Relaxed structures: Mg3Mn3Se4Te2

Biaxial strain was applied to Mg3Mn3Se4Te2 in the (0001) plane. Positive strain is tensile. Indices refer to the conventional cell of the ordered crystal (P3m1). The atoms and the rest of the lattice relaxed, so that the only stress is the imposed one.

Mg3Mn3Se4Te2 (P3m1), spin-polarized, not the ground state, relaxed in HSE06:
{"group": "P3m1", "cell": {"a": 4.316, "c": 21.205}, "sites": [["Mg", "1a", 0, 0, 0.5121], ["Mg", "1b", "1/3", "2/3", 0.1712], ["Mg", "1b", "1/3", "2/3", 0.6709], ["Mn", "1a", 0, 0, 0.9874], ["Mn", "1c", "2/3", "1/3", 0.3284], ["Mn", "1c", "2/3", "1/3", 0.8294], ["Se", "1a", 0, 0, 0.8661], ["Se", "1b", "1/3", "2/3", 0.5492], ["Se", "1c", "2/3", "1/3", 0.2078], ["Se", "1c", "2/3", "1/3", 0.7081], ["Te", "1a", 0, 0, 0.3802], ["Te", "1b", "1/3", "2/3", 0.0392]]}

Mg3Mn3Se4Te2 (P3m1), +1% biaxial strain in the (0001) plane, spin-polarized, not the ground state, relaxed in HSE06:
{"group": "P3m1", "cell": {"a": 4.359, "c": 21.028}, "sites": [["Mg", "1a", 0, 0, 0.5126], ["Mg", "1b", "1/3", "2/3", 0.1717], ["Mg", "1b", "1/3", "2/3", 0.6715], ["Mn", "1a", 0, 0, 0.9879], ["Mn", "1c", "2/3", "1/3", 0.3289], ["Mn", "1c", "2/3", "1/3", 0.8301], ["Se", "1a", 0, 0, 0.8656], ["Se", "1b", "1/3", "2/3", 0.5488], ["Se", "1c", "2/3", "1/3", 0.2072], ["Se", "1c", "2/3", "1/3", 0.7077], ["Te", "1a", 0, 0, 0.3795], ["Te", "1b", "1/3", "2/3", 0.0385]]}

Mg3Mn3Se4Te2 (P3m1), +1% biaxial strain in the (0001) plane, spin-polarized, not the ground state, relaxed in PBEsol:
{"group": "P3m1", "cell": {"a": 4.303, "c": 20.664}, "sites": [["Mg", "1a", 0, 0, 0.5121], ["Mg", "1b", "1/3", "2/3", 0.1709], ["Mg", "1b", "1/3", "2/3", 0.6742], ["Mn", "1a", 0, 0, 0.9865], ["Mn", "1c", "2/3", "1/3", 0.3277], ["Mn", "1c", "2/3", "1/3", 0.8329], ["Se", "1a", 0, 0, 0.8652], ["Se", "1b", "1/3", "2/3", 0.5494], ["Se", "1c", "2/3", "1/3", 0.2074], ["Se", "1c", "2/3", "1/3", 0.7115], ["Te", "1a", 0, 0, 0.3767], ["Te", "1b", "1/3", "2/3", 0.0355]]}

Mg3Mn3Se4Te2 (P3m1), +1% biaxial strain in the (0001) plane, spin-polarized, not the ground state, relaxed in r2SCAN:
{"group": "P3m1", "cell": {"a": 4.343, "c": 20.933}, "sites": [["Mg", "1a", 0, 0, 0.5126], ["Mg", "1b", "1/3", "2/3", 0.1715], ["Mg", "1b", "1/3", "2/3", 0.6724], ["Mn", "1a", 0, 0, 0.9874], ["Mn", "1c", "2/3", "1/3", 0.3285], ["Mn", "1c", "2/3", "1/3", 0.8308], ["Se", "1a", 0, 0, 0.8654], ["Se", "1b", "1/3", "2/3", 0.5491], ["Se", "1c", "2/3", "1/3", 0.2073], ["Se", "1c", "2/3", "1/3", 0.7088], ["Te", "1a", 0, 0, 0.3787], ["Te", "1b", "1/3", "2/3", 0.0376]]}

Mg3Mn3Se4Te2 (P3m1), +2% biaxial strain in the (0001) plane, spin-polarized, not the ground state, relaxed in HSE06:
{"group": "P3m1", "cell": {"a": 4.403, "c": 20.854}, "sites": [["Mg", "1a", 0, 0, 0.5131], ["Mg", "1b", "1/3", "2/3", 0.1722], ["Mg", "1b", "1/3", "2/3", 0.672], ["Mn", "1a", 0, 0, 0.9885], ["Mn", "1c", "2/3", "1/3", 0.3295], ["Mn", "1c", "2/3", "1/3", 0.8307], ["Se", "1a", 0, 0, 0.8651], ["Se", "1b", "1/3", "2/3", 0.5483], ["Se", "1c", "2/3", "1/3", 0.2067], ["Se", "1c", "2/3", "1/3", 0.7073], ["Te", "1a", 0, 0, 0.3788], ["Te", "1b", "1/3", "2/3", 0.0378]]}

Mg3Mn3Se4Te2 (P3m1), +2% biaxial strain in the (0001) plane, spin-polarized, not the ground state, relaxed in PBEsol:
{"group": "P3m1", "cell": {"a": 4.346, "c": 20.472}, "sites": [["Mg", "1a", 0, 0, 0.5125], ["Mg", "1b", "1/3", "2/3", 0.1716], ["Mg", "1b", "1/3", "2/3", 0.6747], ["Mn", "1a", 0, 0, 0.9873], ["Mn", "1c", "2/3", "1/3", 0.3283], ["Mn", "1c", "2/3", "1/3", 0.8336], ["Se", "1a", 0, 0, 0.8646], ["Se", "1b", "1/3", "2/3", 0.5488], ["Se", "1c", "2/3", "1/3", 0.2068], ["Se", "1c", "2/3", "1/3", 0.711], ["Te", "1a", 0, 0, 0.3758], ["Te", "1b", "1/3", "2/3", 0.0349]]}

Mg3Mn3Se4Te2 (P3m1), +2% biaxial strain in the (0001) plane, spin-polarized, not the ground state, relaxed in r2SCAN:
{"group": "P3m1", "cell": {"a": 4.386, "c": 20.756}, "sites": [["Mg", "1a", 0, 0, 0.513], ["Mg", "1b", "1/3", "2/3", 0.172], ["Mg", "1b", "1/3", "2/3", 0.6729], ["Mn", "1a", 0, 0, 0.988], ["Mn", "1c", "2/3", "1/3", 0.3291], ["Mn", "1c", "2/3", "1/3", 0.8315], ["Se", "1a", 0, 0, 0.8649], ["Se", "1b", "1/3", "2/3", 0.5486], ["Se", "1c", "2/3", "1/3", 0.2067], ["Se", "1c", "2/3", "1/3", 0.7084], ["Te", "1a", 0, 0, 0.378], ["Te", "1b", "1/3", "2/3", 0.0368]]}

Mg3Mn3Se4Te2 (P3m1), +3% biaxial strain in the (0001) plane, spin-polarized, not the ground state, relaxed in HSE06:
{"group": "P3m1", "cell": {"a": 4.446, "c": 20.683}, "sites": [["Mg", "1a", 0, 0, 0.5136], ["Mg", "1b", "1/3", "2/3", 0.1726], ["Mg", "1b", "1/3", "2/3", 0.6726], ["Mn", "1a", 0, 0, 0.9891], ["Mn", "1c", "2/3", "1/3", 0.3301], ["Mn", "1c", "2/3", "1/3", 0.8314], ["Se", "1a", 0, 0, 0.8646], ["Se", "1b", "1/3", "2/3", 0.5478], ["Se", "1c", "2/3", "1/3", 0.2062], ["Se", "1c", "2/3", "1/3", 0.707], ["Te", "1a", 0, 0, 0.378], ["Te", "1b", "1/3", "2/3", 0.037]]}

Mg3Mn3Se4Te2 (P3m1), +3% biaxial strain in the (0001) plane, spin-polarized, not the ground state, relaxed in PBEsol:
{"group": "P3m1", "cell": {"a": 4.388, "c": 20.275}, "sites": [["Mg", "1a", 0, 0, 0.513], ["Mg", "1b", "1/3", "2/3", 0.1723], ["Mg", "1b", "1/3", "2/3", 0.6753], ["Mn", "1a", 0, 0, 0.9881], ["Mn", "1c", "2/3", "1/3", 0.329], ["Mn", "1c", "2/3", "1/3", 0.8343], ["Se", "1a", 0, 0, 0.864], ["Se", "1b", "1/3", "2/3", 0.5482], ["Se", "1c", "2/3", "1/3", 0.2062], ["Se", "1c", "2/3", "1/3", 0.7105], ["Te", "1a", 0, 0, 0.3749], ["Te", "1b", "1/3", "2/3", 0.0341]]}

Mg3Mn3Se4Te2 (P3m1), +3% biaxial strain in the (0001) plane, spin-polarized, not the ground state, relaxed in r2SCAN:
{"group": "P3m1", "cell": {"a": 4.429, "c": 20.581}, "sites": [["Mg", "1a", 0, 0, 0.5135], ["Mg", "1b", "1/3", "2/3", 0.1725], ["Mg", "1b", "1/3", "2/3", 0.6735], ["Mn", "1a", 0, 0, 0.9886], ["Mn", "1c", "2/3", "1/3", 0.3296], ["Mn", "1c", "2/3", "1/3", 0.8322], ["Se", "1a", 0, 0, 0.8644], ["Se", "1b", "1/3", "2/3", 0.5481], ["Se", "1c", "2/3", "1/3", 0.2062], ["Se", "1c", "2/3", "1/3", 0.7081], ["Te", "1a", 0, 0, 0.3772], ["Te", "1b", "1/3", "2/3", 0.0361]]}

Mg3Mn3Se4Te2 (P3m1), +3% biaxial strain in the (0001) plane, other dimensions held, spin-polarized, not the ground state, relaxed in HSE06:
{"group": "P3m1", "cell": {"a": 4.446, "c": 21.205}, "sites": [["Mg", "1a", 0, 0, 0.5125], ["Mg", "1b", "1/3", "2/3", 0.1716], ["Mg", "1b", "1/3", "2/3", 0.6717], ["Mn", "1a", 0, 0, 0.9885], ["Mn", "1c", "2/3", "1/3", 0.3294], ["Mn", "1c", "2/3", "1/3", 0.8305], ["Se", "1a", 0, 0, 0.8658], ["Se", "1b", "1/3", "2/3", 0.5486], ["Se", "1c", "2/3", "1/3", 0.2073], ["Se", "1c", "2/3", "1/3", 0.7079], ["Te", "1a", 0, 0, 0.3786], ["Te", "1b", "1/3", "2/3", 0.0377]]}

Mg3Mn3Se4Te2 (P3m1), +3% biaxial strain in the (0001) plane, other dimensions held, spin-polarized, not the ground state, relaxed in PBEsol:
{"group": "P3m1", "cell": {"a": 4.388, "c": 20.865}, "sites": [["Mg", "1a", 0, 0, 0.5117], ["Mg", "1b", "1/3", "2/3", 0.1711], ["Mg", "1b", "1/3", "2/3", 0.6741], ["Mn", "1a", 0, 0, 0.9873], ["Mn", "1c", "2/3", "1/3", 0.3282], ["Mn", "1c", "2/3", "1/3", 0.833], ["Se", "1a", 0, 0, 0.8656], ["Se", "1b", "1/3", "2/3", 0.5492], ["Se", "1c", "2/3", "1/3", 0.2077], ["Se", "1c", "2/3", "1/3", 0.7116], ["Te", "1a", 0, 0, 0.3757], ["Te", "1b", "1/3", "2/3", 0.035]]}

Mg3Mn3Se4Te2 (P3m1), +3% biaxial strain in the (0001) plane, other dimensions held, spin-polarized, not the ground state, relaxed in r2SCAN:
{"group": "P3m1", "cell": {"a": 4.429, "c": 21.114}, "sites": [["Mg", "1a", 0, 0, 0.5124], ["Mg", "1b", "1/3", "2/3", 0.1715], ["Mg", "1b", "1/3", "2/3", 0.6725], ["Mn", "1a", 0, 0, 0.988], ["Mn", "1c", "2/3", "1/3", 0.3289], ["Mn", "1c", "2/3", "1/3", 0.8312], ["Se", "1a", 0, 0, 0.8656], ["Se", "1b", "1/3", "2/3", 0.549], ["Se", "1c", "2/3", "1/3", 0.2073], ["Se", "1c", "2/3", "1/3", 0.709], ["Te", "1a", 0, 0, 0.3778], ["Te", "1b", "1/3", "2/3", 0.0368]]}
